Relaxed structures: Ba2Al3

In Ba2Al3, one Al atom in 18 (site 1 of 2) was replaced by Zn, Sn or Hg. All runs used one cell of 30 atoms, in which the atoms and the lattice relaxed.

Ba2Al3 (P-1), relaxed in HSE06:
{"group": "P-1", "cell": {"a": 6.9, "b": 6.902, "c": 7.826, "alpha": 71.84, "beta": 71.82, "gamma": 64.31}, "sites": [["Al", "2i", 0.3011, 0.6994, 0.7497], ["Al", "2i", 0.3167, 0.5521, 0.435], ["Al", "2i", 0.4477, 0.683, 0.0651], ["Ba", "2i", 0.1031, 0.2487, 0.8381], ["Ba", "2i", 0.2489, 0.1027, 0.3379]]}

Ba2Al3 (P-1), relaxed in HISS:
{"group": "P-1", "cell": {"a": 6.903, "b": 6.904, "c": 7.801, "alpha": 71.9, "beta": 71.87, "gamma": 64.28}, "sites": [["Al", "2i", 0.302, 0.6984, 0.7497], ["Al", "2i", 0.3169, 0.5525, 0.4349], ["Al", "2i", 0.4473, 0.6828, 0.0653], ["Ba", "2i", 0.1036, 0.248, 0.838], ["Ba", "2i", 0.2482, 0.1033, 0.3378]]}

Zn substituting for Al (site 1 of 2) in Ba2Al3 (P-1), 1 in 18, relaxed in r2SCAN:
30
Lattice="3.0091 -3.6945 7.2288 -2.8268 7.3871 7.2067 -11.675 -0.0017 -0.0419" pbc="T T T"
Ba -10.077 0.5 1.114
Zn -6.545 1.431 1.78
Ba -3.015 0.511 2.452
Al -6.306 -0.891 3.116
Al -12.153 2.809 3.074
Al -8.117 0.889 3.997
Ba -5.633 3.193 4.731
Ba 0.215 -0.497 4.758
Al -7.953 -1.465 5.369
Al -2.121 2.233 5.414
Ba -10.271 3.167 5.997
Ba -4.44 -0.503 6.056
Al -7.735 0.881 6.689
Al -1.901 4.574 6.741
Al -1.958 -2.805 6.792
Al -9.594 -0.875 7.631
Al -3.761 2.82 7.682
Al -9.598 6.494 7.668
Ba -1.231 0.508 8.384
Ba -7.062 4.208 8.371
Al -9.364 1.452 8.983
Al -3.539 5.156 9.015
Ba -5.843 0.502 9.62
Ba -11.681 4.199 9.616
Al -3.331 2.823 10.362
Al 0.67 0.868 11.294
Al -5.173 4.588 11.314
Ba -8.469 3.166 11.976
Al -4.953 2.23 12.621
Ba -1.449 3.198 13.283

Zn substituting for Al (site 1 of 2) in Ba2Al3 (P-1), 1 in 18, relaxed in PBEsol:
30
Lattice="2.9749 -3.6064 7.1431 -2.7701 7.2106 7.1109 -11.4916 -0.0008 -0.062" pbc="T T T"
Ba -9.915 0.504 1.066
Zn -6.438 1.4 1.746
Ba -2.966 0.509 2.43
Al -11.93 2.723 3.032
Al -6.162 -0.889 3.088
Al -8.026 0.895 3.914
Ba -5.523 3.093 4.637
Ba 0.223 -0.5 4.683
Al -7.82 -1.447 5.288
Al -2.077 2.15 5.343
Ba -10.111 3.075 5.918
Ba -4.367 -0.508 5.997
Al -7.569 0.895 6.609
Al -1.874 -2.714 6.717
Al -1.825 4.489 6.67
Al -9.462 -0.873 7.505
Al -9.47 6.314 7.537
Al -3.724 2.726 7.558
Ba -6.928 4.126 8.238
Ba -1.19 0.51 8.268
Al -9.203 1.453 8.853
Al -3.468 5.057 8.894
Ba -5.745 0.504 9.504
Ba -11.49 4.121 9.491
Al -3.225 2.724 10.236
Al 0.649 0.881 11.143
Al -5.103 4.501 11.143
Ba -8.303 3.079 11.793
Al -4.851 2.15 12.453
Ba -1.407 3.103 13.127

Zn substituting for Al (site 1 of 2) in Ba2Al3 (P-1), 1 in 18, relaxed in HSE06:
30
Lattice="2.9805 -3.6834 7.2533 -2.8447 7.3648 7.2497 -11.6517 -0.0007 -0.005" pbc="T T T"
Ba -10.075 0.523 1.158
Zn -6.539 1.468 1.808
Ba -3.003 0.536 2.465
Al -12.12 2.809 3.13
Al -6.291 -0.882 3.153
Al -8.136 0.871 4.054
Ba 0.181 -0.527 4.785
Ba -5.653 3.165 4.787
Al -7.958 -1.481 5.422
Al -2.135 2.217 5.445
Ba -4.44 -0.52 6.078
Ba -10.254 3.128 6.054
Al -1.954 -2.805 6.817
Al -7.724 0.861 6.752
Al -1.896 4.549 6.782
Al -9.622 -0.866 7.699
Al -3.797 2.824 7.729
Al -9.616 6.481 7.729
Ba -1.264 0.544 8.427
Ba -7.091 4.219 8.437
Al -9.373 1.458 9.057
Al -3.561 5.152 9.067
Ba -5.853 0.536 9.686
Ba -11.671 4.213 9.696
Al -3.334 2.826 10.422
Al 0.615 0.856 11.345
Al -5.222 4.559 11.377
Ba -8.504 3.131 12.067
Al -4.98 2.208 12.696
Ba -1.471 3.159 13.347

Zn substituting for Al (site 1 of 2) in Ba2Al3 (P-1), 1 in 18, relaxed in HISS:
30
Lattice="2.9908 -3.6846 7.2341 -2.835 7.3681 7.223 -11.6535 -0.001 -0.0209" pbc="T T T"
Ba -10.076 0.517 1.138
Zn -6.536 1.448 1.793
Ba -2.997 0.532 2.456
Al -6.29 -0.89 3.132
Al -12.119 2.811 3.1
Al -8.12 0.873 4.023
Ba 0.189 -0.519 4.769
Ba -5.646 3.174 4.764
Al -7.95 -1.473 5.392
Al -2.128 2.226 5.424
Ba -10.247 3.135 6.019
Ba -4.432 -0.512 6.054
Al -7.72 0.864 6.714
Al -1.955 -2.804 6.798
Al -1.891 4.553 6.757
Al -9.609 -0.865 7.66
Al -3.783 2.825 7.703
Al -9.605 6.477 7.693
Ba -1.253 0.539 8.4
Ba -7.079 4.215 8.401
Al -9.361 1.451 9.015
Al -3.55 5.148 9.034
Ba -5.839 0.53 9.644
Ba -11.661 4.207 9.65
Al -3.326 2.828 10.386
Al 0.633 0.858 11.311
Al -5.204 4.566 11.339
Ba -8.49 3.137 12.016
Al -4.965 2.218 12.649
Ba -1.455 3.17 13.305

Sn substituting for Al (site 1 of 2) in Ba2Al3 (P-1), 1 in 18, relaxed in r2SCAN:
30
Lattice="2.9877 -3.6862 7.299 -2.8745 7.38 7.3095 -11.7277 -0.0019 0.0141" pbc="T T T"
Ba -10.085 0.507 1.198
Sn -6.57 1.582 1.848
Ba -3.062 0.516 2.462
Al -6.412 -0.892 3.176
Al -12.252 2.818 3.197
Al -8.321 0.866 4.208
Ba 0.171 -0.526 4.826
Ba -5.684 3.177 4.895
Al -8.001 -1.461 5.513
Al -2.167 2.219 5.466
Ba -4.484 -0.532 6.094
Ba -10.368 3.181 6.142
Al -1.848 -2.814 6.755
Al -1.948 4.536 6.831
Al -7.794 0.88 6.855
Al -9.648 -0.88 7.803
Al -3.804 2.788 7.802
Al -9.645 6.512 7.769
Ba -1.232 0.544 8.484
Ba -7.118 4.206 8.485
Al -9.469 1.464 9.14
Al -3.591 5.132 9.133
Ba -5.953 0.546 9.79
Ba -11.81 4.198 9.797
Al -3.369 2.801 10.488
Al 0.605 0.88 11.444
Al -5.26 4.55 11.408
Ba -8.572 3.17 12.128
Al -5.043 2.234 12.771
Ba -1.482 3.175 13.433

Sn substituting for Al (site 1 of 2) in Ba2Al3 (P-1), 1 in 18, relaxed in PBEsol:
30
Lattice="2.9496 -3.606 7.2046 -2.8151 7.2182 7.2051 -11.5324 -0.0017 -0.0047" pbc="T T T"
Ba -9.917 0.509 1.145
Sn -6.458 1.574 1.814
Ba -3.01 0.519 2.442
Al -6.265 -0.904 3.135
Al -12.001 2.73 3.147
Al -8.199 0.873 4.118
Ba 0.182 -0.531 4.743
Ba -5.579 3.1 4.812
Al -7.86 -1.457 5.417
Al -2.121 2.142 5.39
Ba -4.405 -0.533 6.014
Ba -10.188 3.098 6.059
Al -1.783 -2.726 6.683
Al -1.875 4.461 6.75
Al -7.622 0.881 6.765
Al -9.512 6.342 7.632
Al -9.514 -0.886 7.662
Al -3.758 2.703 7.676
Ba -1.192 0.547 8.347
Ba -6.984 4.129 8.341
Al -9.294 1.457 9
Al -3.52 5.05 9
Ba -5.84 0.551 9.668
Ba -11.603 4.118 9.663
Al -3.264 2.723 10.36
Al -5.186 4.476 11.231
Al 0.582 0.876 11.268
Ba -8.407 3.084 11.933
Al -4.938 2.161 12.596
Ba -1.438 3.092 13.262

Sn substituting for Al (site 1 of 2) in Ba2Al3 (P-1), 1 in 18, relaxed in HSE06:
30
Lattice="2.9753 -3.6691 7.3044 -2.8819 7.3496 7.3248 -11.7215 -0.0039 0.0304" pbc="T T T"
Ba -10.098 0.527 1.216
Sn -6.566 1.572 1.861
Ba -3.045 0.538 2.467
Al -6.381 -0.892 3.192
Al -12.233 2.816 3.22
Al -8.344 0.852 4.211
Ba 0.152 -0.541 4.833
Ba -5.701 3.142 4.912
Al -7.997 -1.462 5.535
Al -2.174 2.199 5.477
Ba -4.474 -0.552 6.107
Ba -10.36 3.145 6.16
Al -1.833 -2.812 6.777
Al -7.776 0.879 6.869
Al -1.939 4.507 6.85
Al -9.671 -0.862 7.816
Al -3.836 2.781 7.82
Al -9.677 6.483 7.792
Ba -1.257 0.564 8.503
Ba -7.135 4.212 8.511
Al -9.476 1.473 9.164
Al -3.601 5.12 9.157
Ba -5.952 0.564 9.802
Ba -11.803 4.204 9.826
Al -3.36 2.796 10.519
Al -5.294 4.532 11.433
Al 0.564 0.873 11.459
Ba -8.601 3.133 12.162
Al -5.069 2.216 12.787
Ba -1.485 3.144 13.456

Sn substituting for Al (site 1 of 2) in Ba2Al3 (P-1), 1 in 18, relaxed in HISS:
30
Lattice="2.9877 -3.6678 7.2872 -2.8739 7.3475 7.2997 -11.731 -0.0042 0.0142" pbc="T T T"
Ba -10.106 0.522 1.2
Sn -6.568 1.563 1.847
Ba -3.043 0.534 2.456
Al -6.383 -0.89 3.171
Al -12.243 2.815 3.192
Al -8.345 0.854 4.187
Ba 0.157 -0.538 4.819
Ba -5.699 3.144 4.892
Al -7.993 -1.453 5.508
Al -2.169 2.203 5.459
Ba -4.467 -0.551 6.083
Ba -10.36 3.148 6.127
Al -1.824 -2.812 6.755
Al -7.773 0.881 6.836
Al -1.935 4.504 6.827
Al -9.663 -0.86 7.779
Al -3.826 2.777 7.795
Al -9.674 6.484 7.759
Ba -1.247 0.558 8.478
Ba -7.131 4.207 8.477
Al -9.471 1.466 9.124
Al -3.591 5.111 9.126
Ba -5.942 0.559 9.763
Ba -11.798 4.199 9.78
Al -3.35 2.795 10.485
Al 0.583 0.873 11.428
Al -5.282 4.531 11.393
Ba -8.594 3.136 12.115
Al -5.059 2.222 12.742
Ba -1.464 3.148 13.414

Hg substituting for Al (site 1 of 2) in Ba2Al3 (P-1), 1 in 18, relaxed in r2SCAN:
30
Lattice="3.0026 -3.7075 7.2561 -2.838 7.4116 7.2403 -11.681 0 -0.0281" pbc="T T T"
Ba -10.085 0.495 1.141
Hg -6.553 1.607 1.793
Ba -3.014 0.506 2.456
Al -6.341 -0.912 3.141
Al -12.171 2.814 3.105
Al -8.161 0.87 4.081
Ba 0.21 -0.51 4.78
Ba -5.644 3.216 4.788
Al -7.96 -1.486 5.418
Al -2.129 2.244 5.433
Ba -10.286 3.173 6.037
Ba -4.452 -0.489 6.054
Al -7.752 0.866 6.747
Al -1.931 -2.83 6.768
Al -1.905 4.583 6.77
Al -9.606 -0.894 7.688
Al -3.766 2.834 7.722
Al -9.593 6.501 7.696
Ba -1.235 0.524 8.413
Ba -7.079 4.215 8.42
Al -9.384 1.447 9.036
Al -3.551 5.171 9.053
Ba -5.861 0.52 9.676
Ba -11.703 4.205 9.669
Al -3.337 2.833 10.401
Al 0.659 0.867 11.343
Al -5.191 4.588 11.347
Ba -8.489 3.174 12.04
Al -4.973 2.229 12.671
Ba -1.461 3.196 13.338

Hg substituting for Al (site 1 of 2) in Ba2Al3 (P-1), 1 in 18, relaxed in PBEsol:
30
Lattice="2.9697 -3.6209 7.1661 -2.7811 7.2387 7.14 -11.5012 0.0002 -0.0492" pbc="T T T"
Ba -9.929 0.496 1.089
Hg -6.446 1.55 1.758
Ba -2.964 0.506 2.436
Al -6.201 -0.925 3.105
Al -11.947 2.728 3.058
Al -8.065 0.882 3.992
Ba 0.219 -0.507 4.697
Ba -5.536 3.128 4.7
Al -7.827 -1.467 5.332
Al -2.086 2.166 5.359
Ba -4.379 -0.487 5.985
Ba -10.129 3.085 5.957
Al -1.852 -2.736 6.693
Al -7.587 0.883 6.658
Al -1.833 4.503 6.695
Al -9.476 -0.889 7.55
Al -3.725 2.738 7.599
Al -9.471 6.315 7.559
Ba -1.191 0.524 8.289
Ba -6.945 4.133 8.279
Al -9.225 1.446 8.899
Al -3.481 5.074 8.927
Ba -11.517 4.123 9.538
Ba -5.763 0.52 9.552
Al -3.235 2.739 10.277
Al 0.639 0.879 11.183
Al -5.124 4.509 11.173
Ba -8.327 3.089 11.846
Al -4.873 2.155 12.494
Ba -1.415 3.111 13.176

Hg substituting for Al (site 1 of 2) in Ba2Al3 (P-1), 1 in 18, relaxed in HSE06:
30
Lattice="2.9809 -3.6952 7.2739 -2.8507 7.3869 7.2719 -11.6608 0.0012 -0.001" pbc="T T T"
Ba -10.088 0.52 1.168
Hg -6.545 1.603 1.814
Ba -2.995 0.533 2.471
Al -12.136 2.816 3.145
Al -6.318 -0.909 3.167
Al -8.172 0.857 4.108
Ba 0.183 -0.535 4.799
Ba -5.657 3.189 4.827
Al -7.962 -1.495 5.452
Al -2.137 2.228 5.458
Ba -4.448 -0.506 6.076
Ba -10.267 3.135 6.077
Al -1.927 -2.828 6.8
Al -7.736 0.853 6.786
Al -1.897 4.56 6.8
Al -9.627 -0.879 7.733
Al -9.616 6.48 7.741
Al -3.795 2.835 7.759
Ba -1.264 0.553 8.449
Ba -7.101 4.229 8.469
Al -9.387 1.455 9.088
Al -3.569 5.167 9.092
Ba -5.861 0.549 9.718
Ba -11.693 4.217 9.726
Al -3.337 2.837 10.45
Al 0.611 0.856 11.38
Al -5.232 4.565 11.401
Ba -8.516 3.138 12.104
Al -4.994 2.21 12.729
Ba -1.476 3.164 13.386

Hg substituting for Al (site 1 of 2) in Ba2Al3 (P-1), 1 in 18, relaxed in HISS:
30
Lattice="2.9916 -3.6966 7.2549 -2.8403 7.3904 7.2447 -11.662 0.001 -0.0178" pbc="T T T"
Ba -10.089 0.512 1.147
Hg -6.542 1.585 1.799
Ba -2.99 0.529 2.461
Al -6.316 -0.917 3.146
Al -12.134 2.817 3.114
Al -8.158 0.859 4.078
Ba 0.192 -0.526 4.783
Ba -5.652 3.198 4.803
Al -7.952 -1.487 5.421
Al -2.129 2.237 5.438
Ba -10.26 3.142 6.042
Ba -4.439 -0.498 6.051
Al -7.731 0.858 6.747
Al -1.925 -2.827 6.78
Al -1.89 4.565 6.774
Al -9.613 -0.88 7.693
Al -3.781 2.837 7.731
Al -9.604 6.475 7.705
Ba -1.254 0.547 8.422
Ba -7.088 4.224 8.434
Al -9.373 1.448 9.045
Al -3.557 5.163 9.059
Ba -5.846 0.542 9.675
Ba -11.681 4.21 9.679
Al -3.328 2.839 10.413
Al 0.631 0.857 11.346
Al -5.212 4.572 11.363
Ba -8.501 3.145 12.053
Al -4.98 2.22 12.681
Ba -1.458 3.174 13.343
